Crystal record: Cs2Sn2Cl3Br3 (P4mm)

Cs2Sn2Cl3Br3 was derived from Cs2Pb2Cl3Br3 (P-4m2; itself made from CsPbBr3 by substitution) by replacing Pb by Sn, then rearranging the Cl and Br atoms into a pattern of space group P4mm.

Method
The geometry is from PBE (GPAW, 550 eV cutoff) under symmetry constraints. Single-point runs followed with r2SCAN (VASP). Values from the machine-learned potential PET-OMat-S follow a separate relaxation.

Computing times, on virtual CPUs of a shared server
Method | k-points | One run
PBE (GPAW) | 5×5×3 | 2.7 min on 2 CPUs
r2SCAN (VASP) | 5×5×3 | not given
PBEsol0 (VASP) | 3×3×1 | not given
PET-OMat-S | n/a | under 1 s on 1 CPU
One run is the wall time to compute the 10-atom cell from scratch, at fixed geometry with those k-points, plus any analysis of its bands, orbitals and charges, which differs between methods.

A machine-learned potential finds that this structure, once disturbed, distorts and gains at least 15 meV per atom. The formation energy's elemental references include the Br2 molecule.

Properties
Property | Method and value
Band gap (eV) | PBE gives 0.67, r2SCAN gives 0.86
Formation energy (eV/atom) | PBE gives −1.411, PET-OMat-S gives −1.490
Volume per atom (Å³) | PBE gives 38.17, PET-OMat-S gives 38.70
Harmonic-mean electron mass (m_e) | PBE gives 0.161, r2SCAN gives 0.172
Harmonic-mean hole mass (m_e) | PBE gives 0.07, r2SCAN gives 0.09

In PBE the gap is direct; the valence edge is mainly Br p and Sn s; the conduction edge is mainly Sn p.

Experiment
A sample of this composition has been made, with a cell that fits Pm-3m (Karmakar et al., 2020).

Stability
At 0 K, PET-OMat-S finds it unstable, with imaginary vibration at the zone centre (down to 94i cm⁻¹).

Structure
The crystal is tetragonal (P4mm). Its primitive cell in extended XYZ format, in Å:
10
Lattice="5.7574 0 0 0 5.7574 0 0 0 11.5146" pbc="T T T"
Cl 0 2.879 2.659
Cl 2.879 2.879 11.457
Cl 2.879 0 2.659
Br 2.879 0 8.615
Br 0 2.879 8.615
Br 2.879 2.879 5.658
Cs 0 0 0.003
Cs 0 0 5.523
Sn 2.879 2.879 2.65
Sn 2.879 2.879 8.585